Magnetic moments of LiCo6Ge6 (P6/mmm)

The starting structure is Materials Project mp-4107.

Method
VASP relaxed the atoms and the lattice in PBE, with PBE PAW potentials (Li_sv, Co, Ge_d), a 520 eV cutoff, Gaussian smearing of 0.1 eV and 6×6×4 k-points along the computed cell's own vectors. The spins are collinear and spin–orbit coupling is left out, so no moment has an orbital part. An atom's moment is the part within a sphere round it, so the atoms' moments needn't add up to the cell's.

Computing times, on virtual CPUs of a shared Intel Xeon server
Method | k-points | Work | Runs | Total CPU time
PBE (VASP) | 6×6×4 | 1 cell of 13 atoms, relaxed | 5 | 3 h
A total includes any relaxation, mostly from another method's geometry, and further runs for band edges, spin states, other properties or references, whose cells and meshes can differ.

The PBE formation energy is against the pure elements, each relaxed by the same method, and has no fitted corrections. In a test on known compounds, such values lay typically 0.05 eV per atom from measured enthalpies, and over 0.18 in one case of ten. It doesn't show whether the crystal is stable against other compounds.

Structure
The crystal is hexagonal, P6/mmm (No. 191), with a = 5.048 Å, c = 7.666 Å. These and the sites are of the conventional cell, and the computed one has 13 atoms.

Element | Site | Position | Spin moment in PBE (μB)
Li | 1a | 0, 0, 0 | 0.00
Co | 6i | 0, 1/2, 0.2498 | 0.00
Ge | 2c | 1/3, 2/3, 0 | 0.00
Ge | 2d | 1/3, 2/3, 1/2 | 0.00
Ge | 2e | 0, 0, 0.3312 | 0.00

Results
Property | Method and value
Net spin moment of the 13-atom cell | PBE gives 0.00 μB
Formation energy | PBE gives −0.262 eV/atom
Volume | PBE gives 13.01 Å³ per atom

In PBE the state given has no atom with a moment of 0.1 μB or more, and no gap or one of under 0.1 eV. Its spins started with sizes of 2.5 μB on Co. The crystal was first relaxed from a start with parallel spins, and two other patterns of signs were then tried at that geometry. Both ended with much the same moments as the first. An order that wasn't tried may lie lower. The relaxation kept the symmetry of the atoms and their starting spins. Any distortions of under 0.02 Å were then averaged out.

Experiment
The measured lattice constant a is 5.048 Å (Buchholz and Schuster, 1981), while PBE gives 5.048 Å. The measured lattice constant c is 7.729 Å (Buchholz and Schuster, 1981), while PBE gives 7.666 Å.